Crystal record: KrF2 (Fm-3m)

This crystal was derived from KrF2 (P42/mnm) by relaxing it anew from the fluorite structure.

Method
Structure relaxed by r2SCAN+D3(BJ) in our DFT code. Relaxed separately: rVV10 (our DFT code).

Computing times, on virtual CPUs of a shared AMD EPYC server
Method | k-points | One run
r2SCAN+D3(BJ) (our DFT code) | 12×12×12 | 22 s on 1 CPU
r2SCAN+D3(BJ) (VASP) | 12×12×12 | not given
rVV10 (our DFT code) | 12×12×12 | 13 s on 1 CPU
r2SCAN (our DFT code) | 12×12×12 | 9.3 s on 1 CPU
TASK (VASP) | 12×12×12 | not given
One run is the wall time to compute the 3-atom cell from scratch, at fixed geometry with those k-points, plus any analysis of its bands, orbitals and charges, which differs between methods.

A machine-learned potential finds that this structure, once disturbed, distorts and gains at least 500 meV per atom. The Fermi velocity is from interpolated bands, which at times puts it 10 to 20% too low. The density of states is a broadened average over interpolated bands, and can be 20% or more from the value at the Fermi level itself.

Structure
The crystal is cubic (Fm-3m). Its primitive cell in POSCAR format:
KrF2
1.0
0 3.0078 3.0078
3.0078 0 3.0078
3.0078 3.0078 0
Kr F
1 2
Direct
0 0 0
0.25 0.25 0.25
0.75 0.75 0.75

Properties
Formation energy (eV/atom): r2SCAN+D3(BJ) gives 0.763, rVV10 gives 0.448
Volume per atom (Å³): r2SCAN+D3(BJ) gives 18.14, rVV10 gives 18.59
Density of states at E_F (states/eV per atom): r2SCAN+D3(BJ) gives 3.04, rVV10 gives 3.15
Mean Fermi velocity (10⁵ m/s): r2SCAN+D3(BJ) gives 0.9, rVV10 gives 0.9

It has no band gap in r2SCAN+D3(BJ), and the states at the Fermi level are mainly F p and Kr p. The hybrid HSE06+D3(BJ) in the program VASP has no result, as it failed a test of convergence.

Experiment
A sample of this composition has been made, with a cell that fits P42/mnm (quoted by Wikipedia (n.d.)).

Stability
At 0 K, rVV10 finds it unstable, with imaginary vibration at the zone centre (down to 267i cm⁻¹). In r2SCAN+D3(BJ) another structure, of space group I4/mmm, lies 843 meV/atom lower.